Relaxed structures: Ag2PbSnCl6

The amount of Zn in Ag2PbSnCl6 was varied, by putting it in place of one Ag atom (site 2 of 2) in cells of 40 and 20 atoms. In each cell the atoms and the lattice relaxed.

Ag2PbSnCl6 (R3), relaxed in HSE06:
{"group": "R3", "cell": {"a": 7.301, "c": 18.974}, "sites": [["Ag", "3a", 0, 0, 0.4894], ["Ag", "3a", 0, 0, 0.9989], ["Cl", "9b", 0.0293, 0.393, 0.7732], ["Cl", "9b", 0.0316, 0.7308, 0.6076], ["Pb", "3a", 0, 0, 0.1999], ["Sn", "3a", 0, 0, 0.6946]]}

Zn substituting for Ag (site 2 of 2) in Ag2PbSnCl6 (R3), 12.5% Zn, relaxed in PBEsol:
{"group": "R3", "cell": {"a": 14.098, "c": 18.605}, "sites": [["Ag", "3a", 0, 0, 0.9975], ["Ag", "9b", 0.0025, 0.5037, 0.5024], ["Ag", "9b", 0.1638, 0.8275, 0.3302], ["Cl", "9b", 0.0061, 0.316, 0.2317], ["Cl", "9b", 0.0096, 0.1964, 0.7296], ["Cl", "9b", 0.0109, 0.8576, 0.8973], ["Cl", "9b", 0.0132, 0.8166, 0.2317], ["Cl", "9b", 0.0136, 0.6944, 0.732], ["Cl", "9b", 0.0209, 0.1519, 0.3971], ["Cl", "9b", 0.1616, 0.1347, 0.5596], ["Cl", "9b", 0.1797, 0.0278, 0.0607], ["Pb", "3a", 0, 0, 0.7967], ["Pb", "9b", 0.1639, 0.3349, 0.1311], ["Sn", "3a", 0, 0, 0.2966], ["Sn", "9b", 0.0012, 0.4997, 0.301], ["Zn", "3a", 0, 0, 0.495]]}

Zn substituting for Ag (site 2 of 2) in Ag2PbSnCl6 (R3), 12.5% Zn, relaxed in HSE06:
{"group": "R3", "cell": {"a": 14.491, "c": 19.23}, "sites": [["Ag", "3a", 0, 0, 0.9978], ["Ag", "9b", 0.0004, 0.5016, 0.5107], ["Ag", "9b", 0.0041, 0.5098, 0.006], ["Cl", "9b", 0.0081, 0.1967, 0.7232], ["Cl", "9b", 0.0114, 0.1444, 0.3937], ["Cl", "9b", 0.0115, 0.6436, 0.3973], ["Cl", "9b", 0.0116, 0.8616, 0.8919], ["Cl", "9b", 0.0123, 0.3195, 0.227], ["Cl", "9b", 0.0188, 0.8139, 0.2342], ["Cl", "9b", 0.1569, 0.1383, 0.551], ["Cl", "9b", 0.1773, 0.4861, 0.7251], ["Pb", "3a", 0, 0, 0.799], ["Pb", "9b", 0.0001, 0.5002, 0.8006], ["Sn", "3a", 0, 0, 0.3021], ["Sn", "9b", 0.1601, 0.3334, 0.6386], ["Zn", "3a", 0, 0, 0.5027]]}

Zn substituting for Ag (site 2 of 2) in Ag2PbSnCl6 (R3), 25% Zn, spin-polarized, relaxed in PBEsol:
20
Lattice="-6.9648 0 0 -3.4824 -6.0317 0 -3.4824 -2.0106 12.6646" pbc="T T T"
Cl -2.618 -3.876 1.151
Cl -5.53 -1.826 1.151
Cl -2.299 -0.33 1.151
Pb -6.965 -4.021 2.534
Ag -3.482 -2.011 3.123
Cl -7.883 -5.946 4.41
Cl -4.839 -3.854 4.41
Cl -8.172 -2.263 4.41
Sn -10.447 -6.032 5.729
Ag -6.965 -4.021 6.213
Cl -5.503 -5.757 7.63
Cl -9.199 -4.42 7.63
Cl -6.193 -1.887 7.63
Pb -3.482 -2.011 8.823
Zn -10.447 -6.032 9.422
Cl -11.813 -7.653 10.672
Cl -8.36 -6.404 10.672
Cl -11.168 -4.038 10.672
Sn -6.965 -4.021 12.071
Ag -3.482 -2.011 12.515
